Relaxed structures: Zr2Ag

In Zr2Ag, every Zr atom was replaced by Ti or Hf. Each began in the structure of Zr2Ag, and the atoms and the lattice relaxed within its symmetry.

Ti2Ag (I4/mmm), relaxed in PBEsol (VASP):
{"group": "I4/mmm", "cell": {"a": 2.877, "c": 11.983}, "sites": [["Ag", "2a", 0, 0, 0], ["Ti", "4e", 0, 0, 0.3282]]}
